Relaxed structures: InGa2Al4N7

One point defect at a time was put into InGa2Al4N7: N vacancy (site 2 of 7); Ga vacancy (site 1 of 2); Li interstitial. The perfect cell has 42 atoms. Its lattice was held, and the atoms relaxed.

InGa2Al4N7 (R3m), relaxed in r2SCAN+D4:
{"group": "R3m", "cell": {"a": 3.165, "c": 54.668}, "sites": [["Al", "3a", 0, 0, 0.139], ["Al", "3a", 0, 0, 0.4267], ["Al", "3a", 0, 0, 0.5741], ["Al", "3a", 0, 0, 0.7145], ["Ga", "3a", 0, 0, 0.0013], ["Ga", "3a", 0, 0, 0.2872], ["In", "3a", 0, 0, 0.8561], ["N", "3a", 0, 0, 0.1045], ["N", "3a", 0, 0, 0.2516], ["N", "3a", 0, 0, 0.3922], ["N", "3a", 0, 0, 0.5402], ["N", "3a", 0, 0, 0.6802], ["N", "3a", 0, 0, 0.8164], ["N", "3a", 0, 0, 0.966]]}

A neutral N vacancy (site 2 of 7) in InGa2Al4N7 (R3m), 42-atom cell, relaxed in r2SCAN:
41
Lattice="-4.7589 -2.7476 0 0 -5.4951 0 1.5863 0.9159 18.281" pbc="T T T"
N -3.173 -5.494 1.851
N -1.585 -2.748 1.851
N -0.002 -0.001 1.851
Ga -1.586 -4.579 2.529
Ga -3.173 -1.832 2.526
Ga 0 -1.832 2.529
N -1.586 -4.579 4.474
N -3.173 -1.832 4.472
N 0 -1.832 4.474
Al -3.173 -3.663 5.078
Al 0 -3.664 5.078
Al -1.586 -0.916 5.078
N -3.173 -3.663 6.93
N 0 -3.664 6.93
N -1.586 -0.916 6.93
In -3.173 -5.495 7.898
In -1.586 -2.748 7.898
In 0 0 7.898
N -3.175 -5.493 10.093
N -1.586 -2.751 10.093
N 0.004 0.002 10.093
Al -1.586 -4.586 10.664
Al -3.166 -1.828 10.665
Al -0.005 -1.828 10.664
N -1.586 -4.581 12.57
N -3.17 -1.83 12.571
N -0.001 -1.83 12.57
Al -3.172 -3.663 13.158
Al 0 -3.663 13.158
Al -1.585 -0.915 13.207
N -3.172 -3.665 15.048
N -0.001 -3.663 15.048
Al -3.221 -5.468 15.649
Al -1.587 -2.803 15.649
Al 0.048 0.028 15.647
N -3.166 -5.5 17.519
N -1.587 -2.74 17.519
N -0.008 -0.005 17.518
Ga -1.587 -4.581 18.202
Ga -3.172 -1.832 18.202
Ga -0.002 -1.831 18.202

A neutral N vacancy (site 2 of 7) in InGa2Al4N7 (R3m), 42-atom cell, relaxed in PBEsol:
41
Lattice="-4.7633 -2.7501 0 0 -5.5002 0 1.5878 0.9167 18.2813" pbc="T T T"
N -3.175 -5.498 1.855
N -1.586 -2.751 1.855
N -0.001 -0.001 1.854
Ga -1.588 -4.583 2.53
Ga -3.175 -1.833 2.527
Ga 0 -1.833 2.53
N -1.588 -4.583 4.477
N -3.176 -1.833 4.475
N 0 -1.833 4.477
Al -3.176 -3.667 5.079
Al 0 -3.667 5.079
Al -1.588 -0.917 5.079
N -3.176 -3.667 6.938
N 0 -3.667 6.938
N -1.588 -0.917 6.938
In -3.176 -5.5 7.9
In -1.588 -2.75 7.9
In 0 0 7.9
N -3.179 -5.498 10.087
N -1.588 -2.754 10.087
N 0.004 0.002 10.087
Al -1.588 -4.591 10.656
Al -3.169 -1.83 10.657
Al -0.006 -1.83 10.656
N -1.588 -4.586 12.567
N -3.172 -1.832 12.568
N -0.003 -1.832 12.567
Al -3.176 -3.667 13.154
Al 0 -3.667 13.154
Al -1.587 -0.916 13.198
N -3.175 -3.668 15.047
N -0.001 -3.666 15.047
Al -3.217 -5.477 15.649
Al -1.589 -2.798 15.649
Al 0.042 0.024 15.648
N -3.168 -5.505 17.523
N -1.588 -2.741 17.523
N -0.008 -0.005 17.523
Ga -1.588 -4.584 18.204
Ga -3.175 -1.833 18.204
Ga -0.001 -1.833 18.204

A neutral N vacancy (site 2 of 7) in InGa2Al4N7 (R3m), 42-atom cell, relaxed in r2SCAN+D4:
41
Lattice="-4.7478 -2.7411 0 0 -5.4823 0 1.5826 0.9137 18.2225" pbc="T T T"
N -3.165 -5.481 1.845
N -1.581 -2.742 1.845
N -0.002 -0.001 1.844
Ga -1.583 -4.569 2.519
Ga -3.166 -1.828 2.516
Ga 0 -1.828 2.519
N -1.583 -4.569 4.458
N -3.165 -1.828 4.457
N 0 -1.828 4.458
Al -3.165 -3.655 5.06
Al 0 -3.655 5.06
Al -1.583 -0.914 5.06
N -3.165 -3.655 6.908
N 0 -3.655 6.908
N -1.583 -0.914 6.908
In -3.165 -5.482 7.874
In -1.582 -2.741 7.874
In 0 0 7.874
N -3.168 -5.48 10.061
N -1.582 -2.745 10.061
N 0.004 0.002 10.062
Al -1.582 -4.575 10.631
Al -3.158 -1.823 10.632
Al -0.006 -1.823 10.631
N -1.582 -4.571 12.532
N -3.162 -1.825 12.533
N -0.002 -1.826 12.532
Al -3.165 -3.655 13.116
Al 0 -3.654 13.116
Al -1.581 -0.913 13.171
N -3.165 -3.656 15.001
N -0.001 -3.654 15.001
Al -3.211 -5.457 15.597
Al -1.583 -2.793 15.597
Al 0.045 0.026 15.595
N -3.158 -5.487 17.463
N -1.583 -2.733 17.463
N -0.009 -0.005 17.462
Ga -1.583 -4.57 18.142
Ga -3.166 -1.828 18.142
Ga -0.001 -1.827 18.142

A neutral Ga vacancy (site 1 of 2) in InGa2Al4N7 (R3m), 42-atom cell, spin-polarized, relaxed in r2SCAN:
41
Lattice="-4.7589 -2.7476 0 0 -5.4951 0 1.5863 0.9159 18.281" pbc="T T T"
N -1.586 -2.748 1.894
N 0 0 1.894
N -3.173 -5.495 2.076
Ga -1.568 -4.569 2.54
Ga -3.173 -1.852 2.54
Ga -0.018 -1.821 2.54
N -1.581 -4.576 4.503
N -3.173 -1.838 4.503
N -0.005 -1.829 4.503
Al -1.59 -6.409 5.085
Al -3.173 -3.667 5.085
Al 0.003 -3.661 5.085
N -1.588 -6.41 6.939
N -3.173 -3.665 6.939
N 0.002 -3.663 6.939
In -3.173 -5.495 7.895
In -1.586 -2.747 7.89
In 0 0 7.89
N -3.173 -5.495 10.066
N -1.586 -2.748 10.063
N 0 0 10.063
Al -1.586 -4.579 10.645
Al -3.173 -1.832 10.646
Al -0.001 -1.832 10.646
N -1.586 -4.579 12.53
N -3.173 -1.832 12.531
N 0 -1.832 12.531
Al -3.173 -3.664 13.141
Al 0 -3.663 13.141
Al -1.586 -0.916 13.141
N -1.586 -6.407 15.025
N -3.17 -3.665 15.025
N -0.003 -3.665 15.025
Al -3.162 -5.489 15.633
Al -0.01 -5.489 15.633
Al -1.586 -2.759 15.633
N 1.428 -2.839 17.484
N -1.586 -2.564 17.484
N 0.159 -0.092 17.484
Ga -3.173 -1.831 18.257
Ga 0 -1.832 18.257

A neutral Ga vacancy (site 1 of 2) in InGa2Al4N7 (R3m), 42-atom cell, spin-polarized, relaxed in PBEsol:
41
Lattice="-4.7633 -2.7501 0 0 -5.5002 0 1.5878 0.9167 18.2813" pbc="T T T"
N -1.588 -2.75 1.898
N 0 0 1.898
N -3.176 -5.5 2.081
Ga -1.575 -4.576 2.536
Ga -3.176 -1.849 2.536
Ga -0.013 -1.826 2.536
N -1.582 -4.58 4.507
N -3.176 -1.84 4.507
N -0.006 -1.83 4.507
Al -1.592 -6.414 5.081
Al -3.176 -3.672 5.081
Al 0.004 -3.664 5.081
N -1.589 -6.416 6.943
N -3.175 -3.669 6.943
N 0.002 -3.666 6.943
In -3.175 -5.5 7.898
In -1.588 -2.75 7.892
In 0 0 7.892
N -3.176 -5.5 10.059
N -1.588 -2.75 10.056
N 0 0 10.056
Al -1.587 -4.583 10.639
Al -3.176 -1.834 10.64
Al -0.001 -1.833 10.64
N -1.588 -4.583 12.527
N -3.176 -1.834 12.528
N 0 -1.833 12.528
Al -3.175 -3.667 13.14
Al 0 -3.667 13.14
Al -1.588 -0.916 13.14
N -1.588 -6.412 15.026
N -3.171 -3.669 15.026
N -0.004 -3.669 15.026
Al -3.167 -5.495 15.639
Al -0.008 -5.495 15.639
Al -1.588 -2.76 15.639
N 1.43 -2.841 17.491
N -1.588 -2.567 17.491
N 0.158 -0.091 17.491
Ga -3.176 -1.833 18.256
Ga 0 -1.834 18.256

A neutral Ga vacancy (site 1 of 2) in InGa2Al4N7 (R3m), 42-atom cell, spin-polarized, relaxed in r2SCAN+D4:
41
Lattice="-4.7478 -2.7411 0 0 -5.4823 0 1.5826 0.9137 18.2225" pbc="T T T"
N -1.583 -2.741 1.888
N 0 0 1.888
N -3.165 -5.482 2.059
Ga -1.566 -4.559 2.529
Ga -3.165 -1.847 2.529
Ga -0.017 -1.818 2.529
N -1.578 -4.566 4.486
N -3.165 -1.833 4.486
N -0.005 -1.825 4.486
Al -1.586 -6.394 5.065
Al -3.165 -3.659 5.065
Al 0.003 -3.653 5.065
N -1.584 -6.395 6.915
N -3.165 -3.656 6.915
N 0.001 -3.654 6.915
In -3.165 -5.482 7.869
In -1.583 -2.741 7.865
In 0 0 7.865
N -3.165 -5.482 10.034
N -1.583 -2.741 10.031
N 0 0 10.031
Al -1.582 -4.568 10.611
Al -3.165 -1.828 10.612
Al 0 -1.827 10.612
N -1.582 -4.568 12.492
N -3.165 -1.828 12.493
N 0 -1.827 12.493
Al -3.166 -3.655 13.101
Al 0 -3.655 13.101
Al -1.583 -0.914 13.101
N -1.583 -6.394 14.98
N -3.163 -3.656 14.98
N -0.002 -3.656 14.98
Al -3.154 -5.476 15.586
Al -0.012 -5.476 15.586
Al -1.583 -2.754 15.586
N 1.434 -2.827 17.434
N -1.583 -2.567 17.433
N 0.15 -0.087 17.433
Ga -3.165 -7.309 18.199
Ga 0.001 -1.828 18.199

A neutral Li interstitial in InGa2Al4N7 (R3m), 42-atom cell, relaxed in r2SCAN:
43
Lattice="-4.7589 -2.7476 0 0 -5.4951 0 1.5863 0.9159 18.281" pbc="T T T"
N -3.17 -5.493 1.837
N -1.594 -2.745 1.837
N -0.002 -0.008 1.837
Ga -3.185 -7.323 2.483
Ga -1.579 -4.575 2.482
Ga -0.002 -1.845 2.483
N -3.192 -7.321 4.425
N -1.577 -4.574 4.424
N -0.005 -1.851 4.425
Al -3.177 -3.666 4.959
Al -1.591 -0.919 4.959
Al -0.006 -3.667 5.073
N -3.179 -3.667 6.785
N -1.592 -0.919 6.785
N -0.008 -3.668 6.996
In -3.089 -5.447 7.798
In -1.683 -2.698 7.802
In -0.006 -0.109 7.802
Li 0.003 -3.662 9.323
N -3.215 -5.52 10.122
N 0.007 -5.432 10.123
N -1.528 -2.773 10.123
Al -1.653 -4.618 10.745
Al -3.093 -1.87 10.743
Al 0.007 -1.743 10.743
N -1.596 -4.585 12.611
N -3.156 -1.838 12.61
N 0.003 -1.814 12.61
Al -3.17 -3.662 13.224
Al 0.004 -3.661 13.189
Al -1.583 -0.914 13.224
N -3.17 -3.662 15.091
N 0.003 -3.662 15.069
N -1.584 -0.914 15.091
Al -3.173 -5.495 15.68
Al 0.002 -5.491 15.678
Al -1.581 -2.748 15.678
N -3.174 -5.496 17.544
N 0 -5.493 17.54
N -1.584 -2.748 17.54
Ga -1.585 -4.579 18.194
Ga -3.172 -1.834 18.194
Ga -0.001 -1.83 18.194

A neutral Li interstitial in InGa2Al4N7 (R3m), 42-atom cell, relaxed in PBEsol:
43
Lattice="-4.7633 -2.7501 0 0 -5.5002 0 1.5878 0.9167 18.2813" pbc="T T T"
N -3.171 -5.498 1.842
N -1.595 -2.747 1.842
N -0.001 -0.008 1.842
Ga -3.188 -7.329 2.487
Ga -1.579 -4.579 2.486
Ga -0.002 -1.846 2.487
N -3.195 -7.327 4.431
N -1.576 -4.577 4.43
N -0.004 -1.853 4.431
Al -3.179 -3.669 4.961
Al -1.591 -0.919 4.961
Al -0.004 -3.669 5.083
N -3.181 -3.67 6.794
N -1.593 -0.92 6.794
N -0.006 -3.67 7.012
In -3.088 -5.45 7.805
In -1.686 -2.699 7.807
In -0.005 -0.11 7.807
Li 0.002 -3.666 9.31
N -3.221 -5.526 10.108
N 0.006 -5.437 10.109
N -1.53 -2.777 10.109
Al -1.658 -4.624 10.735
Al -3.095 -1.874 10.734
Al 0.005 -1.743 10.734
N -1.599 -4.59 12.605
N -3.161 -1.84 12.605
N 0.002 -1.817 12.605
Al -3.174 -3.666 13.219
Al 0.002 -3.665 13.182
Al -1.586 -0.916 13.219
N -3.173 -3.666 15.091
N 0.003 -3.665 15.068
N -1.586 -0.915 15.091
Al -3.176 -5.5 15.678
Al 0.002 -5.496 15.676
Al -1.583 -2.75 15.676
N -3.177 -5.501 17.549
N 0.001 -5.498 17.545
N -1.586 -2.751 17.545
Ga -1.586 -4.583 18.196
Ga -3.174 -1.836 18.196
Ga -0.001 -1.831 18.196

A neutral Li interstitial in InGa2Al4N7 (R3m), 42-atom cell, relaxed in r2SCAN+D4:
43
Lattice="-4.7478 -2.7411 0 0 -5.4823 0 1.5826 0.9137 18.2225" pbc="T T T"
N -3.162 -5.48 1.832
N -1.59 -2.739 1.832
N -0.002 -0.008 1.832
Ga -3.178 -7.305 2.475
Ga -1.575 -4.564 2.474
Ga -0.002 -1.841 2.475
N -3.185 -7.304 4.41
N -1.573 -4.563 4.409
N -0.005 -1.847 4.41
Al -3.17 -3.658 4.941
Al -1.587 -0.916 4.941
Al -0.005 -3.658 5.058
N -3.171 -3.658 6.762
N -1.589 -0.917 6.762
N -0.008 -3.659 6.977
In -3.08 -5.433 7.775
In -1.681 -2.691 7.779
In -0.006 -0.11 7.779
Li 0.003 -3.653 9.291
N -3.208 -5.507 10.089
N 0.007 -5.419 10.09
N -1.524 -2.767 10.09
Al -1.65 -4.607 10.709
Al -3.085 -1.866 10.707
Al 0.006 -1.739 10.707
N -1.593 -4.574 12.571
N -3.149 -1.834 12.57
N 0.003 -1.81 12.57
Al 0.003 -3.653 13.146
Al -3.162 -3.653 13.182
Al -1.58 -0.912 13.182
N -3.162 -3.654 15.044
N 0.003 -3.653 15.022
N -1.58 -0.912 15.044
Al -3.165 -5.482 15.63
Al 0.002 -5.478 15.627
Al -1.578 -2.741 15.627
N -3.166 -5.483 17.489
N 0.001 -5.48 17.485
N -1.581 -2.742 17.485
Ga -1.582 -4.568 18.135
Ga -3.164 -1.83 18.135
Ga -0.001 -1.825 18.135
